Ta2Zr4CN5 (P3m1)

Ta2Zr4CN5 was built from Ta2Mo4CN5 (P3m1; itself made from MoN by substitution) by replacing Mo by Zr.

How was it computed?
VASP relaxed the cell in r2SCAN, with PBE PAW potentials (C, N, Zr_sv, Ta_pv), a 520 eV cutoff, Gaussian smearing of 0.1 eV. A copy was also relaxed with PBE (VASP) and the machine-learned potential PET-OMat-S.

Computing times, on virtual CPUs of a shared server
Method | k-points | One run
r2SCAN (VASP) | 12×12×2 | not given
r2SCAN (GPAW) | 12×12×2 | 13 min on 8 CPUs
PBE (VASP) | 12×12×2 | not given
PET-OMat-S | n/a | under 1 s on 1 CPU
One run is the wall time to compute the 12-atom cell from scratch, at fixed geometry with those k-points, plus any analysis of its bands, orbitals and charges, which differs between methods.

The density of states is a broadened average over interpolated bands, and can be 20% or more from the value at the Fermi level itself. The formation energy's elemental references include diamond-cubic C.

Where are the atoms?
The crystal is trigonal (P3m1). Its primitive cell in extended XYZ format, in Å:
12
Lattice="3.1367 0 0 -1.5683 2.7165 0 0 0 17.0899" pbc="T T T"
C 0 1.811 9.836
N 1.568 0.905 1.534
N 0 1.811 4.172
N 1.568 0.905 7.215
N 1.568 0.905 12.815
N 0 1.811 15.668
Zr 0 0 0.013
Zr 0 0 5.719
Zr 0 0 11.359
Zr 0 0 14.234
Ta 0 0 2.86
Ta 0 0 8.569

What is known of its stability?
At 0 K, PET-OMat-S finds no imaginary vibration in a supercell of 48 atoms.

What does the calculation predict?
Property | r2SCAN | PBE | PET-OMat-S
Formation energy (eV/atom) | −1.256 | −1.077 | −1.134
Volume per atom (Å³) | 12.13 | 12.22 | 12.24
Bulk modulus (GPa) | n/a | n/a | 240
Density of states within 0.4 eV of E_F (states/eV per atom) | 0.41 | 0.45 | n/a

It has no band gap in r2SCAN, and the states at the Fermi level are mainly Zr d and Ta d.